Relaxed structures: Al7P5As2

One point defect at a time was put into Al7P5As2: As vacancy (site 2 of 2); O interstitial. The perfect cell has 56 atoms. Its lattice was held, and the atoms relaxed.

A neutral As vacancy (site 2 of 2) in Al7P5As2 (R3m), 56-atom cell, spin-polarized, relaxed in r2SCAN:
{"group": "R3m", "cell": {"a": 7.828, "c": 67.11}, "sites": [["Al", "3a", 0, 0, 0.0011], ["Al", "3a", 0, 0, 0.1421], ["Al", "3a", 0, 0, 0.2855], ["Al", "3a", 0, 0, 0.4292], ["Al", "3a", 0, 0, 0.5712], ["Al", "3a", 0, 0, 0.7144], ["Al", "3a", 0, 0, 0.86], ["Al", "9b", 0.0007, 0.5003, 0.4285], ["Al", "9b", 0.0016, 0.5008, 0.0006], ["Al", "9b", 0.0207, 0.5103, 0.5696], ["Al", "9b", 0.1671, 0.3342, 0.0481], ["Al", "9b", 0.1672, 0.3344, 0.1888], ["Al", "9b", 0.1673, 0.3346, 0.6204], ["Al", "9b", 0.1687, 0.3374, 0.4762], ["As", "3a", 0, 0, 0.6078], ["As", "9b", 0.0005, 0.5002, 0.8918], ["As", "9b", 0.0052, 0.5026, 0.6065], ["P", "3a", 0, 0, 0.0366], ["P", "3a", 0, 0, 0.1774], ["P", "3a", 0, 0, 0.3215], ["P", "3a", 0, 0, 0.4651], ["P", "3a", 0, 0, 0.7499], ["P", "9b", 0.0006, 0.5003, 0.464], ["P", "9b", 0.0009, 0.5004, 0.0362], ["P", "9b", 0.1671, 0.3342, 0.6559], ["P", "9b", 0.1672, 0.3345, 0.0837], ["P", "9b", 0.1702, 0.3404, 0.5119]]}

A neutral As vacancy (site 2 of 2) in Al7P5As2 (R3m), 56-atom cell, spin-polarized, relaxed in PBEsol:
{"group": "R3m", "cell": {"a": 7.818, "c": 67.023}, "sites": [["Al", "3a", 0, 0, 0.1392], ["Al", "3a", 0, 0, 0.2857], ["Al", "3a", 0, 0, 0.4289], ["Al", "3a", 0, 0, 0.5705], ["Al", "3a", 0, 0, 0.7149], ["Al", "3a", 0, 0, 0.8579], ["Al", "3a", 0, 0, 0.9988], ["Al", "9b", 0.0012, 0.5006, 0.2851], ["Al", "9b", 0.0015, 0.5007, 0.1446], ["Al", "9b", 0.0016, 0.5008, 0.7129], ["Al", "9b", 0.005, 0.5025, 0.857], ["Al", "9b", 0.1671, 0.3342, 0.9048], ["Al", "9b", 0.1678, 0.3356, 0.3328], ["Al", "9b", 0.1799, 0.3598, 0.7641], ["As", "3a", 0, 0, 0.3922], ["As", "9b", 0.1675, 0.3349, 0.4415], ["As", "9b", 0.1698, 0.3397, 0.7272], ["P", "3a", 0, 0, 0.2501], ["P", "3a", 0, 0, 0.5346], ["P", "3a", 0, 0, 0.6788], ["P", "3a", 0, 0, 0.8226], ["P", "3a", 0, 0, 0.9632], ["P", "9b", 0.0011, 0.5005, 0.6774], ["P", "9b", 0.0016, 0.5008, 0.2495], ["P", "9b", 0.0091, 0.5045, 0.8213], ["P", "9b", 0.167, 0.3341, 0.8693], ["P", "9b", 0.1673, 0.3346, 0.2972]]}

A neutral O interstitial in Al7P5As2 (R3m), 56-atom cell, relaxed in r2SCAN:
57
Lattice="7.8277 0 0 3.9138 -6.7789 0 0 -4.5193 -22.37" pbc="T T T"
Al 5.857 -7.909 -22.277
Al 9.774 -7.91 -22.288
Al 3.894 -4.514 -22.266
Al 7.812 -4.516 -22.277
P 5.878 -7.92 -19.905
P 9.798 -7.927 -19.921
P 3.917 -4.529 -19.897
P 7.837 -4.531 -19.907
Al 7.849 -6.797 -19.154
Al 5.877 -10.18 -19.128
Al 9.796 -10.183 -19.139
Al 3.919 -6.793 -19.137
P 3.935 -6.804 -16.765
P 7.883 -6.815 -16.79
P 1.983 -3.41 -16.755
P 5.904 -3.424 -16.769
Al 3.939 -9.063 -15.991
Al 7.866 -9.067 -16
Al 1.986 -5.668 -15.974
Al 5.925 -5.701 -16.042
P 5.984 -5.748 -13.69
P 3.94 -9.065 -13.616
P 7.892 -9.09 -13.629
P 2.008 -5.659 -13.592
Al 4.06 -4.601 -12.953
Al 5.922 -7.99 -12.854
Al 9.821 -7.924 -12.833
Al 7.855 -4.537 -12.836
P 4.166 -4.75 -10.593
P 5.966 -8.047 -10.477
P 9.804 -7.853 -10.458
P 7.552 -4.534 -10.48
O 2.618 -4.577 -10.198
Al 4.056 -6.919 -9.707
Al 7.821 -6.762 -9.681
Al 5.748 -3.299 -9.652
Al 1.568 -3.379 -9.58
As 3.868 -6.74 -7.257
As 7.774 -6.743 -7.236
As 1.83 -3.33 -7.162
As 5.779 -3.34 -7.206
Al 5.816 -5.615 -6.372
Al 9.73 -5.614 -6.38
Al 3.821 -2.214 -6.354
Al 7.72 -2.192 -6.307
As 5.837 -5.63 -3.923
As 9.751 -5.636 -3.925
As 3.862 -2.239 -3.908
As 7.768 -2.231 -3.873
Al 3.879 -4.505 -3.054
Al 7.796 -4.507 -3.051
Al 1.913 -1.106 -3.039
Al 5.813 -1.105 -3.026
P 3.901 -4.518 -0.686
P 7.812 -4.518 -0.68
P 1.939 -1.124 -0.672
P 5.846 -1.123 -0.661

A neutral O interstitial in Al7P5As2 (R3m), 56-atom cell, relaxed in PBEsol:
57
Lattice="7.8178 0 0 3.9089 -6.7704 0 0 -4.5136 -22.3409" pbc="T T T"
Al 9.766 -7.901 -22.256
Al 5.853 -7.899 -22.243
Al 3.892 -4.508 -22.23
Al 7.805 -4.51 -22.242
P 5.874 -7.91 -19.873
P 9.791 -7.919 -19.892
P 3.915 -4.523 -19.864
P 7.83 -4.525 -19.876
Al 5.873 -10.166 -19.099
Al 9.787 -10.17 -19.11
Al 3.917 -6.785 -19.109
Al 7.845 -6.789 -19.129
P 7.881 -6.808 -16.769
P 3.931 -6.795 -16.74
P 1.984 -3.405 -16.729
P 5.9 -3.42 -16.744
Al 3.937 -9.051 -15.969
Al 7.86 -9.055 -15.979
Al 5.922 -5.697 -16.029
Al 1.987 -5.659 -15.948
P 5.988 -5.745 -13.68
P 3.935 -9.052 -13.597
P 7.886 -9.077 -13.611
P 2.012 -5.646 -13.57
Al 4.069 -4.595 -12.945
Al 5.916 -7.98 -12.841
Al 9.81 -7.91 -12.819
Al 7.848 -4.53 -12.82
P 4.141 -4.742 -10.584
P 5.969 -8.047 -10.468
P 7.491 -4.525 -10.474
P 9.792 -7.826 -10.448
O 2.561 -4.605 -10.253
Al 4.062 -6.916 -9.697
Al 7.809 -6.743 -9.675
Al 1.538 -3.388 -9.586
Al 5.7 -3.268 -9.634
As 3.865 -6.732 -7.251
As 7.765 -6.733 -7.232
As 1.831 -3.329 -7.167
As 5.773 -3.333 -7.192
Al 5.81 -5.607 -6.362
Al 9.72 -5.608 -6.37
Al 3.815 -2.209 -6.344
Al 7.715 -2.188 -6.296
As 5.834 -5.623 -3.916
As 9.745 -5.631 -3.919
As 3.857 -2.236 -3.899
As 7.762 -2.229 -3.863
Al 3.879 -4.5 -3.043
Al 7.792 -4.503 -3.039
Al 1.913 -1.104 -3.024
Al 5.807 -1.105 -3.013
P 3.901 -4.513 -0.678
P 7.806 -4.513 -0.671
P 1.94 -1.123 -0.661
P 5.841 -1.122 -0.651
